MgCdZn4Se6 (Pmm2)

MgCdZn4Se6 was built from MgCdZn4Te6 (Pmm2; itself made from ZnTe by substitution) by replacing Te by Se.

The geometry is from r2SCAN (our DFT code, 500 eV cutoff) under symmetry constraints. Single-point runs followed with the hybrid HSE06 (VASP).

Computing times, on virtual CPUs of a shared AMD EPYC server
Method | k-points | One run
r2SCAN (our DFT code) | 7×7×2 | 3 min on 1 CPU
HSE06 (VASP) | 4×4×1 | not given
DD-RSH-CAM (our DFT code) | 4×4×1 | 76 s on 2 CPUs
One run is the wall time to compute the 12-atom cell from scratch, at fixed geometry with those k-points, plus any analysis of its bands, orbitals and charges, which differs between methods. One run of DD-RSH-CAM (our DFT code) leaves out the run for its permittivity.

For the thermal conductivity, force constants were fitted to randomly displaced supercells, with k-meshes of their own, for the phonons' Boltzmann equation with three-phonon, four-phonon and isotope scattering. The crystal is perfect, ordered and at its 0 K volume, and conduction and scattering by electrons are left out. With r2SCAN or PBEsol, half of about 90 measured crystals came within a fifth and nine in ten within a factor of 2, not counting the softest and most anharmonic, for which no value is given. A random alloy can conduct several times less than an ordered one, and tens of times less if its masses differ widely. A learned potential lacks long-range dipole forces, and is typically 10 to 25% from DFT.

Property | Method and value
Band gap (eV) | r2SCAN gives 1.77, HSE06 gives 2.29
Formation energy (eV/atom) | r2SCAN gives −0.924
Volume per atom (Å³) | r2SCAN gives 24.26
Mean lattice thermal conductivity at 300 K (W/(m K)) | r2SCAN gives 7.56

In r2SCAN the gap is direct; the valence edge is mainly Se p; the conduction edge is mainly Zn s and Se s. Local-orbital PBEsol in the program GPAW disagrees on the band gap, giving 1.11 eV. PBEsol in our DFT code disagrees on the band gap, giving 1.16 eV.

At 0 K, r2SCAN finds no imaginary vibration at the zone centre.

data_MgCdZn4Se6
_symmetry_space_group_name_H-M 'Pmm2'
_symmetry_Int_Tables_number 25
_cell_length_a 4.08
_cell_length_b 4.08
_cell_length_c 17.487
_cell_angle_alpha 90
_cell_angle_beta 90
_cell_angle_gamma 90
loop_
_atom_site_label
_atom_site_fract_x
_atom_site_fract_y
_atom_site_fract_z
Mg1 0.5 0.5 0.0052
Zn1 0 0 0.1728
Zn2 0.5 0.5 0.3312
Zn3 0 0 0.4897
Zn4 0 0 0.8375
Cd1 0.5 0.5 0.6636
Se1 0 0.5 0.2521
Se2 0.5 0 0.4104
Se3 0 0.5 0.5684
Se4 0.5 0 0.7587
Se5 0 0.5 0.9171
Se6 0.5 0 0.0933